Relaxed structures: PbAl2ZrO6

One point defect at a time was put into PbAl2ZrO6: Zr-on-Al antisite (site 1 of 2); Zr-on-Pb antisite. The perfect cell has 70 atoms. Its lattice was held, and the atoms relaxed.

PbAl2ZrO6 (R3), relaxed in r2SCAN+rVV10:
{"group": "R3", "cell": {"a": 5.26, "c": 13.389}, "sites": [["Al", "3a", 0, 0, 0.2156], ["Al", "3a", 0, 0, 0.7177], ["O", "9b", 0.001, 0.6104, 0.4613], ["O", "9b", 0.1325, 0.3489, 0.2874], ["Pb", "3a", 0, 0, 0.9736], ["Zr", "3a", 0, 0, 0.5012]]}

A neutral Zr-on-Al antisite (site 1 of 2) in PbAl2ZrO6 (R3), 70-atom cell, spin-polarized, relaxed in r2SCAN:
{"group": "R3", "cell": {"a": 13.946, "c": 13.454}, "sites": [["Al", "3a", 0, 0, 0.2851], ["Al", "9b", 0.0463, 0.2367, 0.4507], ["Al", "9b", 0.0511, 0.2402, 0.9495], ["Al", "9b", 0.141, 0.7178, 0.2808], ["Al", "9b", 0.1441, 0.7126, 0.7845], ["O", "9b", 0.0037, 0.107, 0.3811], ["O", "9b", 0.012, 0.6475, 0.8717], ["O", "9b", 0.0144, 0.5225, 0.0448], ["O", "9b", 0.0236, 0.8989, 0.2064], ["O", "9b", 0.0296, 0.6113, 0.3778], ["O", "9b", 0.0511, 0.345, 0.0458], ["O", "9b", 0.0551, 0.8833, 0.5389], ["O", "9b", 0.061, 0.9147, 0.8741], ["O", "9b", 0.0853, 0.8518, 0.0492], ["O", "9b", 0.1186, 0.375, 0.5389], ["O", "9b", 0.1467, 0.0988, 0.7108], ["O", "9b", 0.1519, 0.3671, 0.8724], ["O", "9b", 0.1572, 0.4048, 0.2058], ["O", "9b", 0.1944, 0.0595, 0.0463], ["Pb", "3a", 0, 0, 0.0284], ["Pb", "9b", 0.0536, 0.2461, 0.69], ["Pb", "9b", 0.1457, 0.7156, 0.0263], ["Zr", "3a", 0, 0, 0.5019], ["Zr", "3a", 0, 0, 0.7766], ["Zr", "9b", 0.0478, 0.2375, 0.1665], ["Zr", "9b", 0.1348, 0.7176, 0.4981]]}

A neutral Zr-on-Al antisite (site 1 of 2) in PbAl2ZrO6 (R3), 70-atom cell, spin-polarized, relaxed in PBEsol:
{"group": "R3", "cell": {"a": 13.927, "c": 13.438}, "sites": [["Al", "3a", 0, 0, 0.7158], ["Al", "9b", 0.0463, 0.8109, 0.882], ["Al", "9b", 0.0507, 0.808, 0.3857], ["Al", "9b", 0.1426, 0.4298, 0.2154], ["Al", "9b", 0.1432, 0.4258, 0.7171], ["O", "9b", 0.0117, 0.3847, 0.2875], ["O", "9b", 0.0303, 0.6855, 0.4618], ["O", "9b", 0.0348, 0.4855, 0.4612], ["O", "9b", 0.0411, 0.4516, 0.7951], ["O", "9b", 0.0467, 0.9029, 0.2896], ["O", "9b", 0.059, 0.1944, 0.9542], ["O", "9b", 0.0711, 0.4905, 0.1278], ["O", "9b", 0.0856, 0.7217, 0.9557], ["O", "9b", 0.1066, 0.0038, 0.6191], ["O", "9b", 0.1254, 0.1011, 0.794], ["O", "9b", 0.1479, 0.0862, 0.126], ["O", "9b", 0.1581, 0.8113, 0.2886], ["O", "9b", 0.1696, 0.1147, 0.4612], ["O", "9b", 0.1848, 0.7521, 0.6176], ["Pb", "3a", 0, 0, 0.9702], ["Pb", "9b", 0.0489, 0.8118, 0.6403], ["Pb", "9b", 0.1415, 0.4219, 0.9757], ["Zr", "3a", 0, 0, 0.2163], ["Zr", "3a", 0, 0, 0.4997], ["Zr", "9b", 0.051, 0.8018, 0.169], ["Zr", "9b", 0.1435, 0.4287, 0.5006]]}

A neutral Zr-on-Al antisite (site 1 of 2) in PbAl2ZrO6 (R3), 70-atom cell, spin-polarized, relaxed in r2SCAN+rVV10:
{"group": "R3", "cell": {"a": 13.916, "c": 13.389}, "sites": [["Al", "3a", 0, 0, 0.7149], ["Al", "9b", 0.046, 0.8109, 0.8823], ["Al", "9b", 0.0511, 0.8075, 0.3857], ["Al", "9b", 0.1429, 0.4299, 0.2159], ["Al", "9b", 0.1441, 0.4265, 0.717], ["O", "9b", 0.0118, 0.3845, 0.2878], ["O", "9b", 0.0318, 0.686, 0.4619], ["O", "9b", 0.0335, 0.4853, 0.4612], ["O", "9b", 0.0415, 0.4515, 0.7948], ["O", "9b", 0.048, 0.9011, 0.289], ["O", "9b", 0.0595, 0.1945, 0.9542], ["O", "9b", 0.072, 0.4907, 0.1276], ["O", "9b", 0.0848, 0.722, 0.9562], ["O", "9b", 0.1072, 0.0039, 0.6194], ["O", "9b", 0.1244, 0.1014, 0.7938], ["O", "9b", 0.1463, 0.0853, 0.1258], ["O", "9b", 0.1586, 0.8108, 0.2891], ["O", "9b", 0.1722, 0.1169, 0.4612], ["O", "9b", 0.1852, 0.7521, 0.6176], ["Pb", "3a", 0, 0, 0.9712], ["Pb", "9b", 0.049, 0.8124, 0.6399], ["Pb", "9b", 0.1408, 0.4207, 0.9759], ["Zr", "3a", 0, 0, 0.2234], ["Zr", "3a", 0, 0, 0.4977], ["Zr", "9b", 0.0511, 0.8014, 0.1678], ["Zr", "9b", 0.1437, 0.4291, 0.4993]]}

A neutral Zr-on-Pb antisite in PbAl2ZrO6 (R3), 70-atom cell, spin-polarized, relaxed in r2SCAN:
{"group": "R3", "cell": {"a": 13.946, "c": 13.454}, "sites": [["Al", "3a", 0, 0, 0.2808], ["Al", "3a", 0, 0, 0.7816], ["Al", "9b", 0.0466, 0.2388, 0.4522], ["Al", "9b", 0.0475, 0.2384, 0.9491], ["Al", "9b", 0.1423, 0.7137, 0.2828], ["Al", "9b", 0.1446, 0.7138, 0.7831], ["O", "9b", 0.0051, 0.1086, 0.3788], ["O", "9b", 0.0069, 0.5187, 0.0482], ["O", "9b", 0.0086, 0.6491, 0.8715], ["O", "9b", 0.0206, 0.8958, 0.2054], ["O", "9b", 0.0325, 0.6084, 0.3775], ["O", "9b", 0.0492, 0.3415, 0.0469], ["O", "9b", 0.0551, 0.889, 0.5392], ["O", "9b", 0.0627, 0.9341, 0.8785], ["O", "9b", 0.0836, 0.8488, 0.0455], ["O", "9b", 0.1188, 0.3732, 0.5424], ["O", "9b", 0.1304, 0.09, 0.7147], ["O", "9b", 0.1494, 0.3636, 0.8683], ["O", "9b", 0.159, 0.4049, 0.2061], ["O", "9b", 0.1761, 0.0538, 0.0462], ["Pb", "9b", 0.0466, 0.2364, 0.6922], ["Pb", "9b", 0.1421, 0.7131, 0.0259], ["Zr", "3a", 0, 0, 0.0035], ["Zr", "3a", 0, 0, 0.4965], ["Zr", "9b", 0.0488, 0.2357, 0.1653], ["Zr", "9b", 0.1412, 0.714, 0.5004]]}

A neutral Zr-on-Pb antisite in PbAl2ZrO6 (R3), 70-atom cell, spin-polarized, relaxed in PBEsol:
{"group": "R3", "cell": {"a": 13.927, "c": 13.438}, "sites": [["Al", "3a", 0, 0, 0.2167], ["Al", "3a", 0, 0, 0.7191], ["Al", "9b", 0.0469, 0.811, 0.8829], ["Al", "9b", 0.0472, 0.8088, 0.3841], ["Al", "9b", 0.1407, 0.4277, 0.2142], ["Al", "9b", 0.1426, 0.428, 0.718], ["O", "9b", 0.0071, 0.3818, 0.2867], ["O", "9b", 0.026, 0.684, 0.462], ["O", "9b", 0.0307, 0.4823, 0.4664], ["O", "9b", 0.0401, 0.9095, 0.2846], ["O", "9b", 0.0406, 0.4531, 0.7913], ["O", "9b", 0.0537, 0.1732, 0.9551], ["O", "9b", 0.0706, 0.4914, 0.1273], ["O", "9b", 0.0907, 0.7248, 0.9559], ["O", "9b", 0.1084, 0.0048, 0.6208], ["O", "9b", 0.1257, 0.1054, 0.7934], ["O", "9b", 0.1268, 0.0664, 0.1199], ["O", "9b", 0.1545, 0.8144, 0.2851], ["O", "9b", 0.1659, 0.1107, 0.4608], ["O", "9b", 0.1828, 0.7502, 0.6215], ["Pb", "9b", 0.046, 0.8088, 0.6405], ["Pb", "9b", 0.1439, 0.4307, 0.9744], ["Zr", "3a", 0, 0, 0.5034], ["Zr", "3a", 0, 0, 0.997], ["Zr", "9b", 0.0472, 0.8077, 0.1667], ["Zr", "9b", 0.1469, 0.4315, 0.5019]]}

A neutral Zr-on-Pb antisite in PbAl2ZrO6 (R3), 70-atom cell, spin-polarized, relaxed in r2SCAN+rVV10:
{"group": "R3", "cell": {"a": 13.916, "c": 13.389}, "sites": [["Al", "3a", 0, 0, 0.2181], ["Al", "3a", 0, 0, 0.7193], ["Al", "9b", 0.047, 0.8089, 0.3837], ["Al", "9b", 0.0471, 0.8112, 0.8836], ["Al", "9b", 0.1412, 0.4278, 0.2144], ["Al", "9b", 0.1424, 0.4284, 0.7174], ["O", "9b", 0.0083, 0.3825, 0.2866], ["O", "9b", 0.0268, 0.6845, 0.4622], ["O", "9b", 0.0299, 0.4827, 0.4652], ["O", "9b", 0.0397, 0.4519, 0.791], ["O", "9b", 0.0402, 0.9099, 0.2855], ["O", "9b", 0.0537, 0.1761, 0.954], ["O", "9b", 0.0721, 0.4926, 0.1273], ["O", "9b", 0.0907, 0.7252, 0.9566], ["O", "9b", 0.1088, 0.0053, 0.6218], ["O", "9b", 0.1243, 0.1043, 0.7951], ["O", "9b", 0.1282, 0.0654, 0.1214], ["O", "9b", 0.1548, 0.8146, 0.2855], ["O", "9b", 0.1664, 0.1112, 0.461], ["O", "9b", 0.1822, 0.7502, 0.6216], ["Pb", "9b", 0.0465, 0.8089, 0.6403], ["Pb", "9b", 0.1436, 0.4304, 0.9738], ["Zr", "3a", 0, 0, 0.503], ["Zr", "3a", 0, 0, 0.9955], ["Zr", "9b", 0.0471, 0.8077, 0.1655], ["Zr", "9b", 0.1464, 0.4309, 0.5004]]}
